Relaxed structures: V2Nb3Ta2C7

The amount of Ge in V2Nb3Ta2C7 was varied, by putting it in place of one C atom (site 6 of 7) in cells of 42 and 14 atoms. In each cell the atoms and the lattice relaxed.

V2Nb3Ta2C7 (R3m), relaxed in r2SCAN+SOC:
{"group": "R3m", "cell": {"a": 3.115, "c": 52.846}, "sites": [["C", "3a", 0, 0, 0.074], ["C", "3a", 0, 0, 0.2159], ["C", "3a", 0, 0, 0.3578], ["C", "3a", 0, 0, 0.4996], ["C", "3a", 0, 0, 0.6423], ["C", "3a", 0, 0, 0.7845], ["C", "3a", 0, 0, 0.9261], ["Nb", "3a", 0, 0, 0.2839], ["Nb", "3a", 0, 0, 0.7164], ["Nb", "3a", 0, 0, 0.8584], ["Ta", "3a", 0, 0, 0.1416], ["Ta", "3a", 0, 0, 0], ["V", "3a", 0, 0, 0.4289], ["V", "3a", 0, 0, 0.5707]]}

Ge substituting for C (site 6 of 7) in V2Nb3Ta2C7 (R3m), 4.76% Ge, relaxed in r2SCAN:
42
Lattice="-0.0001 5.4458 0.0005 4.716 2.7228 0.001 -1.5749 -0.9093 -17.7483" pbc="T T T"
C 0.007 3.635 -16.528
C 3.127 3.635 -16.528
C 1.568 6.337 -16.528
Nb -0.068 0.037 -15.246
Nb 1.57 2.646 -15.245
Nb 3.201 5.478 -15.248
C -0.005 1.813 -13.841
C 3.14 7.257 -13.84
Ge 1.566 4.535 -13.507
V 1.569 1.275 -12.588
V -0.327 3.442 -12.598
V 3.46 3.444 -12.588
C 1.572 2.785 -11.43
C 0.054 5.415 -11.43
C 3.09 5.415 -11.426
Nb 1.571 4.537 -10.173
Nb 0.002 1.816 -10.107
Nb 3.146 1.816 -10.106
C 1.573 0.921 -8.805
C -0.009 3.625 -8.805
C 3.156 3.624 -8.804
Ta 1.572 2.732 -7.509
Ta 0.007 5.441 -7.509
Ta 3.137 5.441 -7.512
C 0 1.815 -6.261
C 3.144 1.815 -6.261
C 1.573 4.538 -6.26
V 1.575 0.914 -5.083
V -0.005 3.628 -5.08
V 3.151 3.63 -5.083
C -0.001 0 -3.952
C 1.571 2.722 -3.952
C 3.145 5.446 -3.954
Nb -0.002 1.814 -2.681
Nb 3.141 1.814 -2.68
Nb 1.571 4.538 -2.685
C -0.001 3.63 -1.345
C 3.142 3.631 -1.346
C 1.571 6.352 -1.346
Ta -0.001 0.001 -0.069
Ta 1.572 2.721 -0.069
Ta 3.143 5.445 -0.052

Ge substituting for C (site 6 of 7) in V2Nb3Ta2C7 (R3m), 4.76% Ge, relaxed in PBEsol:
42
Lattice="0.0004 5.4101 0.0005 4.6859 2.7054 0.0009 -1.5646 -0.9033 -17.6221" pbc="T T T"
C 0.008 3.611 -16.402
C 3.107 3.612 -16.402
C 1.558 6.295 -16.402
Nb -0.065 0.033 -15.134
Nb 1.559 2.632 -15.134
Nb 3.178 5.441 -15.134
C -0.003 1.802 -13.745
C 3.121 1.801 -13.744
Ge 1.557 4.506 -13.376
V 1.562 1.276 -12.498
V -0.33 3.416 -12.504
V 3.448 3.419 -12.498
C 1.562 2.789 -11.365
C 0.073 5.368 -11.365
C 3.052 5.369 -11.361
Nb 1.562 4.508 -10.073
Nb 0.001 1.804 -10.046
Nb 3.125 1.804 -10.046
C 1.562 0.916 -8.748
C -0.011 3.6 -8.748
C 3.136 3.6 -8.748
Ta 1.562 2.711 -7.457
Ta 0.006 5.407 -7.457
Ta 3.119 5.407 -7.461
C 0 1.803 -6.204
C 3.124 1.804 -6.203
C 1.562 4.509 -6.203
V 1.565 0.905 -5.048
V -0.003 3.605 -5.047
V 3.128 3.608 -5.048
C -0.001 0 -3.932
C 1.561 2.704 -3.931
C 3.124 5.41 -3.934
Nb -0.001 1.802 -2.662
Nb 3.122 1.803 -2.661
Nb 1.56 4.508 -2.662
C -0.001 3.606 -1.343
C 3.122 3.607 -1.343
C 1.562 6.31 -1.343
Ta -0.002 0 -0.066
Ta 1.562 2.703 -0.066
Ta 3.124 5.41 -0.056

Ge substituting for C (site 6 of 7) in V2Nb3Ta2C7 (R3m), 4.76% Ge, relaxed in r2SCAN+SOC:
42
Lattice="0.0002 5.4446 0.0008 4.7154 2.7225 0.0016 -1.5762 -0.91 -17.7482" pbc="T T T"
C 0.005 3.632 -16.528
C 3.125 3.633 -16.528
C 1.565 6.334 -16.528
Nb -0.071 0.034 -15.246
Nb 1.566 2.644 -15.245
Nb 3.198 5.476 -15.248
C -0.006 1.812 -13.84
C 3.138 1.811 -13.84
Ge 1.565 4.533 -13.508
V 1.57 1.274 -12.587
V -0.327 3.441 -12.598
V 3.46 3.445 -12.586
C 1.572 2.784 -11.43
C 0.054 5.414 -11.43
C 3.09 5.414 -11.425
Nb 1.571 4.536 -10.173
Nb 0.002 1.816 -10.106
Nb 3.146 1.816 -10.105
C 1.572 0.92 -8.804
C -0.009 3.624 -8.804
C 3.155 3.624 -8.803
Ta 1.571 2.731 -7.508
Ta 0.007 5.44 -7.508
Ta 3.136 5.44 -7.512
C 0 1.815 -6.262
C 3.143 1.815 -6.261
C 1.572 4.537 -6.26
V 1.575 0.914 -5.083
V -0.005 3.627 -5.08
V 3.151 3.629 -5.082
C -0.002 0 -3.952
C 1.571 2.721 -3.951
C 3.144 5.445 -3.954
Nb -0.003 1.813 -2.681
Nb 3.141 1.813 -2.68
Nb 1.571 4.537 -2.685
C -0.001 3.629 -1.345
C 3.141 3.63 -1.345
C 1.571 6.35 -1.345
Ta -0.002 0 -0.069
Ta 1.571 2.72 -0.068
Ta 3.142 5.444 -0.052

Ge substituting for C (site 6 of 7) in V2Nb3Ta2C7 (R3m), 4.76% Ge, relaxed in HSE06:
42
Lattice="0.001 5.4141 0.0014 4.6903 2.7079 0.0028 -1.5714 -0.9072 -17.6254" pbc="T T T"
C -0.004 3.607 -16.4
C 3.105 3.608 -16.399
C 1.552 6.298 -16.399
Nb -0.072 0.026 -15.131
Nb 1.551 2.632 -15.13
Nb 3.166 5.437 -15.132
C -0.008 1.799 -13.74
C 3.118 1.801 -13.739
Ge 1.552 4.505 -13.354
V 1.564 1.284 -12.504
V -0.343 3.411 -12.52
V 3.458 3.42 -12.503
C 1.564 2.778 -11.365
C 0.063 5.379 -11.365
C 3.066 5.379 -11.358
Nb 1.563 4.511 -10.094
Nb 0.003 1.807 -10.047
Nb 3.132 7.221 -10.044
C 1.564 0.918 -8.753
C -0.01 3.603 -8.753
C 3.14 3.603 -8.752
Ta 1.562 2.715 -7.453
Ta 0.007 5.409 -7.453
Ta 3.119 5.41 -7.459
C 0 1.804 -6.205
C 3.126 1.805 -6.203
C 1.565 4.512 -6.199
V 1.568 0.906 -5.048
V -0.003 3.607 -5.045
V 3.132 3.613 -5.047
C -0.003 -0.001 -3.934
C 1.561 2.705 -3.932
C 3.127 5.415 -3.935
Nb -0.004 1.801 -2.669
Nb 3.122 1.804 -2.667
Nb 1.561 4.51 -2.666
C -0.004 3.607 -1.345
C 3.123 3.61 -1.344
C 1.563 6.313 -1.344
Ta -0.005 0 -0.066
Ta 1.562 2.703 -0.064
Ta 3.126 5.414 -0.053

Ge substituting for C (site 6 of 7) in V2Nb3Ta2C7 (R3m), 14.3% Ge, relaxed in r2SCAN:
14
Lattice="3.1172 0 0 -1.5586 -2.6996 0 0 1.7997 -19.2298" pbc="T T T"
C 1.559 0.9 -18.401
Nb 0 0 -17.207
Ge 1.559 -0.9 -14.957
V 1.559 0.9 -12.848
C 0 0 -11.941
Nb 1.559 -0.9 -10.573
C 0 -1.8 -9.232
Ta 0 0 -7.934
C 1.559 -0.9 -6.7
V 0 -1.8 -5.489
C 0 0 -4.375
Nb 1.559 -0.9 -3.13
C 0 -1.8 -1.762
Ta 0 0 -0.444

Ge substituting for C (site 6 of 7) in V2Nb3Ta2C7 (R3m), 14.3% Ge, relaxed in PBEsol:
14
Lattice="3.0962 0 0 -1.5481 -2.6814 0 0 1.7876 -19.1203" pbc="T T T"
C 1.548 0.894 -18.293
Nb 0 0 -17.111
Ge 1.548 -0.894 -14.867
V 1.548 0.894 -12.776
C 0 0 -11.863
Nb 1.548 -0.894 -10.511
C 0 -1.788 -9.183
Ta 0 0 -7.886
C 1.548 -0.894 -6.646
V 0 -1.788 -5.465
C 0 0 -4.359
Nb 1.548 -0.894 -3.112
C 0 -1.788 -1.762
Ta 0 0 -0.448

Ge substituting for C (site 6 of 7) in V2Nb3Ta2C7 (R3m), 14.3% Ge, relaxed in r2SCAN+SOC:
14
Lattice="3.1165 0 0 -1.5583 -2.699 0 0 1.7993 -19.2304" pbc="T T T"
C 1.558 0.9 -18.403
Nb 0 0 -17.208
Ge 1.558 -0.9 -14.957
V 1.558 0.9 -12.848
C 0 0 -11.941
Nb 1.558 -0.9 -10.573
C 0 -1.799 -9.232
Ta 0 0 -7.934
C 1.558 -0.9 -6.701
V 0 -1.799 -5.489
C 0 0 -4.376
Nb 1.558 -0.9 -3.13
C 0 -1.799 -1.762
Ta 0 0 -0.444

Ge substituting for C (site 6 of 7) in V2Nb3Ta2C7 (R3m), 14.3% Ge, relaxed in HSE06:
14
Lattice="3.0973 0 0 -1.5486 -2.6823 0 0 1.7882 -19.178" pbc="T T T"
C 1.549 0.894 -18.363
Nb 0 0 -17.179
Ge 1.549 -0.894 -14.913
V 1.549 0.894 -12.79
C 0 0 -11.896
Nb 1.549 -0.894 -10.532
C 0 -1.788 -9.201
Ta 0 0 -7.905
C 1.549 -0.894 -6.664
V 0 -1.788 -5.472
C 0 0 -4.377
Nb 1.549 -0.894 -3.135
C 0 -1.788 -1.779
Ta 0 0 -0.452
